Relaxed structures: Ti4O5

In Ti4O5, every Ti atom was replaced by V, Fe or Hf. Each began in the structure of Ti4O5, and the atoms and the lattice relaxed within its symmetry.

V4O5 (I4/m), spin-polarized, unstable to distortion according to a learned potential, relaxed in PBEsol (VASP) (doubtful):
{"group": "I4/m", "cell": {"a": 6.477, "c": 4.007}, "sites": [["O", "2a", 0, 0, 0], ["O", "8h", 0.0909, 0.3188, 0.5], ["V", "8h", 0.1119, 0.2789, 0]]}

Fe4O5 (I4/m), spin-polarized, unstable to distortion according to a learned potential, relaxed in PBEsol (VASP):
{"group": "I4/m", "cell": {"a": 7.485, "c": 3.551}, "sites": [["Fe", "8h", 0.0931, 0.2507, 0], ["O", "2a", 0, 0, 0], ["O", "8h", 0.1464, 0.3467, 0.5]]}

Hf4O5 (I4/m), relaxed in PBEsol (VASP):
{"group": "I4/m", "cell": {"a": 6.898, "c": 4.367}, "sites": [["Hf", "8h", 0.0969, 0.3016, 0], ["O", "2a", 0, 0, 0], ["O", "8h", 0.1018, 0.2817, 0.5]]}

V4O5 (I4/m), held on the lattice of Ti4O5, spin-polarized, relaxed in r2SCAN (VASP):
{"group": "I4/m", "cell": {"a": 6.611, "c": 4.152}, "sites": [["O", "2a", 0, 0, 0], ["O", "8h", 0.1035, 0.3236, 0.5], ["V", "8h", 0.1112, 0.2906, 0]]}

V4O5 (I4/m), held on the lattice of Ti4O5, spin-polarized, relaxed in PBEsol (VASP) (doubtful):
{"group": "I4/m", "cell": {"a": 6.552, "c": 4.127}, "sites": [["O", "2a", 0, 0, 0], ["O", "8h", 0.0931, 0.3203, 0.5], ["V", "8h", 0.1111, 0.2798, 0]]}
